Relaxed structures: Sc4ZrFe5

In Sc4ZrFe5 at 6 GPa, every Sc atom was replaced by Ti, Mn, Nb or Ta. Each began in the structure of Sc4ZrFe5, and the atoms and the lattice relaxed at 6 GPa within its symmetry.

Sc4ZrFe5 (P4/mmm), at 6 GPa, spin-polarized, relaxed in r2SCAN:
{"group": "P4/mmm", "cell": {"a": 3.184, "c": 15.071}, "sites": [["Fe", "1d", 0.5, 0.5, 0.5], ["Fe", "2h", 0.5, 0.5, 0.1], ["Fe", "2h", 0.5, 0.5, 0.3094], ["Sc", "2g", 0, 0, 0.2001], ["Sc", "2g", 0, 0, 0.4012], ["Zr", "1a", 0, 0, 0]]}

Sc4ZrFe5 (P4/mmm), at 6 GPa, spin-polarized, relaxed in HSE06 (doubtful):
{"group": "P4/mmm", "cell": {"a": 3.354, "c": 15.476}, "sites": [["Fe", "1d", 0.5, 0.5, 0.5], ["Fe", "2h", 0.5, 0.5, 0.0902], ["Fe", "2h", 0.5, 0.5, 0.3019], ["Sc", "2g", 0, 0, 0.1993], ["Sc", "2g", 0, 0, 0.3999], ["Zr", "1a", 0, 0, 0]]}

Ti4ZrFe5 (P4/mmm), at 6 GPa, relaxed in r2SCAN:
{"group": "P4/mmm", "cell": {"a": 2.95, "c": 14.809}, "sites": [["Fe", "1d", 0.5, 0.5, 0.5], ["Fe", "2h", 0.5, 0.5, 0.1118], ["Fe", "2h", 0.5, 0.5, 0.3054], ["Ti", "2g", 0, 0, 0.2069], ["Ti", "2g", 0, 0, 0.4023], ["Zr", "1a", 0, 0, 0]]}

Ti4ZrFe5 (P4/mmm), at 6 GPa, relaxed in PBEsol:
{"group": "P4/mmm", "cell": {"a": 2.925, "c": 14.728}, "sites": [["Fe", "1d", 0.5, 0.5, 0.5], ["Fe", "2h", 0.5, 0.5, 0.1125], ["Fe", "2h", 0.5, 0.5, 0.3056], ["Ti", "2g", 0, 0, 0.2069], ["Ti", "2g", 0, 0, 0.4023], ["Zr", "1a", 0, 0, 0]]}

Ti4ZrFe5 (P4/mmm), at 6 GPa, relaxed in r2SCAN+rVV10:
{"group": "P4/mmm", "cell": {"a": 2.943, "c": 14.773}, "sites": [["Fe", "1d", 0.5, 0.5, 0.5], ["Fe", "2h", 0.5, 0.5, 0.1118], ["Fe", "2h", 0.5, 0.5, 0.3054], ["Ti", "2g", 0, 0, 0.2069], ["Ti", "2g", 0, 0, 0.4023], ["Zr", "1a", 0, 0, 0]]}

Ti4ZrFe5 (P4/mmm), at 6 GPa, relaxed in HSE06:
{"group": "P4/mmm", "cell": {"a": 2.947, "c": 14.798}, "sites": [["Fe", "1d", 0.5, 0.5, 0.5], ["Fe", "2h", 0.5, 0.5, 0.111], ["Fe", "2h", 0.5, 0.5, 0.3052], ["Ti", "2g", 0, 0, 0.2065], ["Ti", "2g", 0, 0, 0.4022], ["Zr", "1a", 0, 0, 0]]}

Mn4ZrFe5 (P4/mmm), at 6 GPa, spin-polarized, relaxed in r2SCAN:
{"group": "P4/mmm", "cell": {"a": 2.853, "c": 15.091}, "sites": [["Fe", "1d", 0.5, 0.5, 0.5], ["Fe", "2h", 0.5, 0.5, 0.1292], ["Fe", "2h", 0.5, 0.5, 0.3064], ["Mn", "2g", 0, 0, 0.2161], ["Mn", "2g", 0, 0, 0.4078], ["Zr", "1a", 0, 0, 0]]}

Mn4ZrFe5 (P4/mmm), at 6 GPa, spin-polarized, relaxed in PBEsol:
{"group": "P4/mmm", "cell": {"a": 2.755, "c": 14.795}, "sites": [["Fe", "1d", 0.5, 0.5, 0.5], ["Fe", "2h", 0.5, 0.5, 0.1355], ["Fe", "2h", 0.5, 0.5, 0.3154], ["Mn", "2g", 0, 0, 0.2188], ["Mn", "2g", 0, 0, 0.4072], ["Zr", "1a", 0, 0, 0]]}

Mn4ZrFe5 (P4/mmm), at 6 GPa, spin-polarized, relaxed in r2SCAN+rVV10:
{"group": "P4/mmm", "cell": {"a": 2.843, "c": 15.019}, "sites": [["Fe", "1d", 0.5, 0.5, 0.5], ["Fe", "2h", 0.5, 0.5, 0.1293], ["Fe", "2h", 0.5, 0.5, 0.3066], ["Mn", "2g", 0, 0, 0.2163], ["Mn", "2g", 0, 0, 0.4079], ["Zr", "1a", 0, 0, 0]]}

Nb4ZrFe5 (P4/mmm), at 6 GPa, spin-polarized, relaxed in r2SCAN (doubtful: two programs disagree under PBEsol):
{"group": "P4/mmm", "cell": {"a": 3.061, "c": 15.402}, "sites": [["Fe", "1d", 0.5, 0.5, 0.5], ["Fe", "2h", 0.5, 0.5, 0.1099], ["Fe", "2h", 0.5, 0.5, 0.3035], ["Nb", "2g", 0, 0, 0.2035], ["Nb", "2g", 0, 0, 0.4013], ["Zr", "1a", 0, 0, 0]]}

Nb4ZrFe5 (P4/mmm), at 6 GPa, spin-polarized, relaxed in PBEsol (doubtful: two programs disagree under PBEsol):
{"group": "P4/mmm", "cell": {"a": 3.016, "c": 15.182}, "sites": [["Fe", "1d", 0.5, 0.5, 0.5], ["Fe", "2h", 0.5, 0.5, 0.11], ["Fe", "2h", 0.5, 0.5, 0.3034], ["Nb", "2g", 0, 0, 0.2038], ["Nb", "2g", 0, 0, 0.4014], ["Zr", "1a", 0, 0, 0]]}

Nb4ZrFe5 (P4/mmm), at 6 GPa, spin-polarized, relaxed in r2SCAN+rVV10:
{"group": "P4/mmm", "cell": {"a": 3.052, "c": 15.358}, "sites": [["Fe", "1d", 0.5, 0.5, 0.5], ["Fe", "2h", 0.5, 0.5, 0.1098], ["Fe", "2h", 0.5, 0.5, 0.3034], ["Nb", "2g", 0, 0, 0.2035], ["Nb", "2g", 0, 0, 0.4013], ["Zr", "1a", 0, 0, 0]]}

Nb4ZrFe5 (P4/mmm), at 6 GPa, spin-polarized, relaxed in HSE06 (doubtful):
{"group": "P4/mmm", "cell": {"a": 3.129, "c": 15.614}, "sites": [["Fe", "1d", 0.5, 0.5, 0.5], ["Fe", "2h", 0.5, 0.5, 0.1103], ["Fe", "2h", 0.5, 0.5, 0.3047], ["Nb", "2g", 0, 0, 0.203], ["Nb", "2g", 0, 0, 0.402], ["Zr", "1a", 0, 0, 0]]}

Ta4ZrFe5 (P4/mmm), at 6 GPa, spin-polarized, relaxed in r2SCAN:
{"group": "P4/mmm", "cell": {"a": 3.047, "c": 15.385}, "sites": [["Fe", "1d", 0.5, 0.5, 0.5], ["Fe", "2h", 0.5, 0.5, 0.1111], ["Fe", "2h", 0.5, 0.5, 0.3041], ["Ta", "2g", 0, 0, 0.2042], ["Ta", "2g", 0, 0, 0.4016], ["Zr", "1a", 0, 0, 0]]}

Ta4ZrFe5 (P4/mmm), at 6 GPa, spin-polarized, relaxed in PBEsol:
{"group": "P4/mmm", "cell": {"a": 3.013, "c": 15.212}, "sites": [["Fe", "1d", 0.5, 0.5, 0.5], ["Fe", "2h", 0.5, 0.5, 0.1113], ["Fe", "2h", 0.5, 0.5, 0.3042], ["Ta", "2g", 0, 0, 0.2041], ["Ta", "2g", 0, 0, 0.4017], ["Zr", "1a", 0, 0, 0]]}

Ta4ZrFe5 (P4/mmm), at 6 GPa, spin-polarized, relaxed in r2SCAN+rVV10:
{"group": "P4/mmm", "cell": {"a": 3.037, "c": 15.342}, "sites": [["Fe", "1d", 0.5, 0.5, 0.5], ["Fe", "2h", 0.5, 0.5, 0.1109], ["Fe", "2h", 0.5, 0.5, 0.3041], ["Ta", "2g", 0, 0, 0.2042], ["Ta", "2g", 0, 0, 0.4016], ["Zr", "1a", 0, 0, 0]]}

Ta4ZrFe5 (P4/mmm), at 6 GPa, spin-polarized, relaxed in HSE06 (doubtful):
{"group": "P4/mmm", "cell": {"a": 3.101, "c": 15.578}, "sites": [["Fe", "1d", 0.5, 0.5, 0.5], ["Fe", "2h", 0.5, 0.5, 0.1104], ["Fe", "2h", 0.5, 0.5, 0.3041], ["Ta", "2g", 0, 0, 0.2037], ["Ta", "2g", 0, 0, 0.4018], ["Zr", "1a", 0, 0, 0]]}
